Orthorhombic IrNiGeSi from first principles

The starting structure is that of NiSi (Pmmn), with 1/2 of the Ni replaced by Ir and 1/2 of the Si replaced by Ge in one ordered arrangement.

Method
VASP relaxed the cell in r2SCAN, with PBE PAW potentials (Si, Ni, Ge_d, Ir), a 500 eV cutoff, Gaussian smearing of 0.1 eV. A copy was also relaxed with PBEsol (VASP) and the machine-learned potential MACE-MPA-0.

Computing times, on virtual CPUs of a shared AMD EPYC server
Method | k-points | One run
r2SCAN (VASP) | 13×11×8 | not given
r2SCAN (GPAW) | 13×11×8 | 5 min on 4 CPUs
PBEsol (VASP) | 13×11×8 | not given
r2SCAN+rVV10 (VASP) | 13×11×8 | not given
MACE-MPA-0 | n/a | under 1 s on 1 CPU
One run is the wall time to compute the 4-atom cell from scratch, at fixed geometry with those k-points, plus any analysis of its bands, orbitals and charges, which differs between methods.

The properties listed below are for a state with no moment on Ni. The density of states is a broadened average over interpolated bands, and can be 20% or more from the value at the Fermi level itself.

Properties
Formation energy (eV/atom): r2SCAN gives −0.332, PBEsol gives −0.418, MACE-MPA-0 gives −0.318
Volume per atom (Å³): r2SCAN gives 13.22, PBEsol gives 13.09, MACE-MPA-0 gives 13.53
Bulk modulus (GPa): PBEsol gives 202, MACE-MPA-0 gives 147
Density of states at E_F (states/eV per atom): r2SCAN gives 0.28, PBEsol gives 0.29
Shear modulus (GPa): PBEsol gives 84, MACE-MPA-0 gives 38
Debye temperature from elasticity (K): PBEsol gives 388, MACE-MPA-0 gives 264

It has no band gap in r2SCAN, and the states at the Fermi level are mainly Ir d and Ni d.

Stability
At 0 K, PBEsol finds no imaginary vibration at the zone centre, though MACE-MPA-0 finds it unstable, with imaginary vibration in a supercell of 32 atoms (down to 51i cm⁻¹).

Structure
data_IrNiGeSi
_symmetry_space_group_name_H-M 'Pmm2'
_symmetry_Int_Tables_number 25
_cell_length_a 2.974
_cell_length_b 3.541
_cell_length_c 5.022
_cell_angle_alpha 90
_cell_angle_beta 90
_cell_angle_gamma 90
loop_
_atom_site_label
_atom_site_fract_x
_atom_site_fract_y
_atom_site_fract_z
Si1 0 0 0.157
Ni1 0 0 0.6804
Ge1 0.5 0.5 0.8305
Ir1 0.5 0.5 0.3321